Relaxed structures: MnFeNi

Films of MnFeNi with (110) faces were cut to different thicknesses. Each has the bulk's composition, and bare surfaces. The in-plane lattice was held at the bulk's, and all atoms relaxed.

The (110) surface of MnFeNi (I4mm), 3.4 Å film, spin-polarized, relaxed in PBEsol (VASP):
6
Lattice="3.4324 0 0 -1.7162 5.2998 0 0 0 14.725" pbc="T T F"
Mn 1.716 3.457 6.33
Fe 1.716 0.053 6.546
Ni 0 1.789 6.529
Fe 0 0.053 8.179
Ni 1.716 1.789 8.196
Mn 0 3.457 8.395

The (110) surface of MnFeNi (I4mm), 5.2 Å film, spin-polarized, relaxed in PBEsol (VASP):
9
Lattice="3.4324 0 0 -1.7162 5.2998 0 0 0 16.4499" pbc="T T F"
Mn 1.716 3.446 6.192
Fe 1.716 0.093 6.504
Ni 0 1.736 6.481
Fe 0 0.011 8.225
Ni 1.716 1.827 8.225
Mn 0 3.513 8.225
Fe 1.716 0.093 9.946
Ni 0 1.736 9.969
Mn 1.716 3.446 10.258

The (110) surface of MnFeNi (I4mm), 6.9 Å film, spin-polarized, relaxed in PBEsol (VASP):
12
Lattice="3.4324 0 0 -1.7162 5.2998 0 0 0 18.1749" pbc="T T F"
Mn 1.716 3.444 6.332
Fe 1.716 0.053 6.571
Ni 0 1.766 6.582
Fe 0 0.003 8.217
Ni 1.716 1.792 8.241
Mn 0 3.541 8.312
Ni 0 1.792 9.934
Mn 1.716 3.541 9.863
Fe 1.716 0.003 9.958
Fe 0 0.053 11.604
Ni 1.716 1.766 11.593
Mn 0 3.444 11.843

The (110) surface of MnFeNi (I4mm), 8.6 Å film, spin-polarized, relaxed in PBEsol (VASP) (doubtful):
15
Lattice="3.4324 0 0 -1.7162 5.2998 0 0 0 19.8999" pbc="T T F"
Mn 1.716 3.451 6.187
Fe 1.716 0.078 6.503
Ni 0 1.754 6.496
Fe 0 0.022 8.188
Ni 1.716 1.783 8.214
Mn 0 3.504 8.214
Fe 1.716 0.032 9.95
Ni 0 1.753 9.95
Mn 1.716 3.529 9.95
Fe 0 0.022 11.712
Ni 1.716 1.783 11.686
Mn 0 3.504 11.686
Fe 1.716 0.078 13.396
Ni 0 1.754 13.404
Mn 1.716 3.451 13.713
